Relaxed structures: MnZnF2Cl2

Films of MnZnF2Cl2 with (100) faces were cut to different thicknesses. Each has the bulk's composition, and bare surfaces. Indices refer to the conventional cell of the ordered crystal (Cmmm). The in-plane lattice was held at the bulk's, and all atoms relaxed.

The (100) surface of MnZnF2Cl2 (Cmmm), 6.8 Å film, spin-polarized, relaxed in PBEsol (Quantum ESPRESSO):
12
Lattice="8.2777 0 0 0 3.3916 0 0 0 18.9506" pbc="T T F"
F 0 0 6.392
Zn 0 1.696 7.374
Cl 2.482 1.696 7.528
Cl 5.796 1.696 7.528
Mn 4.139 0 8.096
F 0 0 8.89
F 4.139 0 10.06
Mn 0 0 10.855
Cl 1.657 1.696 11.423
Cl 6.621 1.696 11.423
Zn 4.139 1.696 11.576
F 4.139 0 12.558

The (100) surface of MnZnF2Cl2 (Cmmm), 10.2 Å film, spin-polarized, relaxed in PBEsol (Quantum ESPRESSO):
18
Lattice="8.2777 0 0 0 3.3916 0 0 0 22.3433" pbc="T T F"
F 0 0 6.648
Cl 2.487 1.696 7.406
Cl 5.791 1.696 7.406
Zn 0 1.696 7.652
Mn 4.139 0 7.875
F 0 0 9.131
F 4.139 0 9.887
Mn 0 0 11.172
Cl 1.811 1.696 11.172
Zn 4.139 1.696 11.172
Cl 6.467 1.696 11.172
F 4.139 0 12.456
F 0 0 13.213
Mn 4.139 0 14.469
Zn 0 1.696 14.691
Cl 2.487 1.696 14.938
Cl 5.791 1.696 14.938
F 0 0 15.696

The (100) surface of MnZnF2Cl2 (Cmmm), 13.6 Å film, spin-polarized, relaxed in PBEsol (Quantum ESPRESSO):
24
Lattice="8.2777 0 0 0 3.3916 0 0 0 25.7361" pbc="T T F"
F 0 0 6.505
Zn 0 1.696 7.502
Cl 2.494 1.696 7.459
Cl 5.784 1.696 7.459
Mn 4.139 0 8.003
F 0 0 8.992
F 4.139 0 10.007
Mn 0 0 11.005
Cl 1.782 1.696 11.112
Cl 6.496 1.696 11.112
Zn 4.139 1.696 11.362
F 4.139 0 12.575
F 0 0 13.161
Zn 0 1.696 14.374
Cl 2.357 1.696 14.624
Cl 5.921 1.696 14.624
Mn 4.139 0 14.731
F 0 0 15.729
F 4.139 0 16.744
Mn 0 0 17.733
Zn 4.139 1.696 18.234
Cl 1.645 1.696 18.277
Cl 6.633 1.696 18.277
F 4.139 0 19.231
